Relaxed structures: TeSe2

Sheets with different numbers of (0001) layers were taken from layered TeSe2, stacked as in the bulk. Each sheet stands free in vacuum, and its atoms and in-plane lattice relaxed.

TeSe2 (R-3m), relaxed in rVV10 (our DFT code):
{"group": "R-3m", "cell": {"a": 4.034, "c": 18.502}, "sites": [["Se", "6c", 0, 0, 0.2417], ["Te", "3a", 0, 0, 0]]}

A sheet of TeSe2 (R-3m), 1 layer, relaxed in LDA (GPAW):
3
Lattice="3.8684 0 0 -1.9342 3.3501 0 0 0 16.3919" pbc="T T F"
Se 0 2.233 6.55
Te 0 0 8.196
Se 1.934 1.117 9.842

A sheet of TeSe2 (R-3m), 2 layers, relaxed in HSE06+D3 (VASP):
6
Lattice="3.9121 0 0 -1.9561 3.388 0 0 0 22.5601" pbc="T T F"
Se 0 2.259 6.439
Te 0 0 8.075
Se 1.956 1.129 9.713
Se 0 0 12.847
Te 1.956 1.129 14.485
Se 0 2.259 16.121

A sheet of TeSe2 (R-3m), 2 layers, relaxed in rVV10 (our DFT code):
6
Lattice="4.02 0 0 -2.01 3.4814 0 0 0 22.5601" pbc="T T F"
Se 0 2.321 6.479
Te 0 0 8.168
Se 2.01 1.16 9.868
Se 0 0 12.692
Te 2.01 1.16 14.392
Se 0 2.321 16.081

A sheet of TeSe2 (R-3m), 2 layers, relaxed in r2SCAN+D3(BJ) (our DFT code):
6
Lattice="3.9346 0 0 -1.9673 3.4074 0 0 0 22.5601" pbc="T T F"
Se 0 2.272 6.48
Te 0 0 8.137
Se 1.967 1.136 9.799
Se 0 0 12.761
Te 1.967 1.136 14.423
Se 0 2.272 16.08

A sheet of TeSe2 (R-3m), 2 layers, relaxed in LDA (GPAW):
6
Lattice="3.8739 0 0 -1.9369 3.3549 0 0 0 22.5601" pbc="T T F"
Se 0 2.237 6.626
Te 0 0 8.271
Se 1.937 1.118 9.933
Se 0 0 12.627
Te 1.937 1.118 14.289
Se 0 2.237 15.935

A sheet of TeSe2 (R-3m), 3 layers, relaxed in HSE06+D3 (VASP):
9
Lattice="3.9122 0 0 -1.9561 3.388 0 0 0 28.7283" pbc="T T F"
Se 0 2.259 6.321
Te 0 0 7.956
Se 1.956 1.129 9.594
Se 0 0 12.727
Te 1.956 1.129 14.364
Se 0 2.259 16.001
Se 1.956 1.129 19.135
Te 0 2.259 20.772
Se 0 0 22.407

A sheet of TeSe2 (R-3m), 3 layers, relaxed in rVV10 (our DFT code):
9
Lattice="4.0248 0 0 -2.0124 3.4856 0 0 0 28.7283" pbc="T T F"
Se 0 2.324 6.485
Te 0 0 8.171
Se 2.012 1.162 9.87
Se 0 0 12.665
Te 2.012 1.162 14.364
Se 0 2.324 16.063
Se 2.012 1.162 18.859
Te 0 2.324 20.558
Se 0 0 22.244

A sheet of TeSe2 (R-3m), 3 layers, relaxed in r2SCAN+D3(BJ) (our DFT code):
9
Lattice="3.9357 0 0 -1.9678 3.4084 0 0 0 28.7283" pbc="T T F"
Se 0 2.272 6.457
Te 0 0 8.113
Se 1.968 1.136 9.774
Se 0 0 12.703
Te 1.968 1.136 14.364
Se 0 2.272 16.025
Se 1.968 1.136 18.954
Te 0 2.272 20.615
Se 0 0 22.271

A sheet of TeSe2 (R-3m), 3 layers, relaxed in LDA (GPAW):
9
Lattice="3.8774 0 0 -1.9387 3.3579 0 0 0 28.7283" pbc="T T F"
Se 0 2.239 6.727
Te 0 0 8.369
Se 1.939 1.119 10.031
Se 0 0 12.7
Te 1.939 1.119 14.364
Se 0 2.239 16.028
Se 1.939 1.119 18.697
Te 0 2.239 20.359
Se 0 0 22.002

A sheet of TeSe2 (R-3m), 5 layers, relaxed in HSE06+D3 (VASP):
15
Lattice="3.9121 0 0 -1.956 3.388 0 0 0 41.0647" pbc="T T F"
Se 0 2.259 6.097
Te 0 0 7.732
Se 1.956 1.129 9.37
Se 0 0 12.506
Te 1.956 1.129 14.143
Se 0 2.259 15.78
Se 1.956 1.129 18.895
Te 0 2.259 20.532
Se 0 0 22.169
Se 0 2.259 25.285
Te 0 0 26.922
Se 1.956 1.129 28.559
Se 0 0 31.694
Te 1.956 1.129 33.332
Se 0 2.259 34.967

A sheet of TeSe2 (R-3m), 5 layers, relaxed in rVV10 (our DFT code):
15
Lattice="4.0281 0 0 -2.0141 3.4885 0 0 0 41.0647" pbc="T T F"
Se 0 2.326 6.478
Te 0 0 8.162
Se 2.014 1.163 9.86
Se 0 0 12.659
Te 2.014 1.163 14.356
Se 0 2.326 16.055
Se 2.014 1.163 18.834
Te 0 2.326 20.532
Se 0 0 22.231
Se 0 2.326 25.01
Te 0 0 26.709
Se 2.014 1.163 28.406
Se 0 0 31.205
Te 2.014 1.163 32.902
Se 0 2.326 34.587

A sheet of TeSe2 (R-3m), 5 layers, relaxed in r2SCAN+D3(BJ) (our DFT code):
15
Lattice="3.9373 0 0 -1.9687 3.4098 0 0 0 41.0647" pbc="T T F"
Se 0 2.273 6.422
Te 0 0 8.077
Se 1.969 1.137 9.737
Se 0 0 12.658
Te 1.969 1.137 14.318
Se 0 2.273 15.978
Se 1.969 1.137 18.873
Te 0 2.273 20.532
Se 0 0 22.192
Se 0 2.273 25.087
Te 0 0 26.747
Se 1.969 1.137 28.406
Se 0 0 31.328
Te 1.969 1.137 32.988
Se 0 2.273 34.642
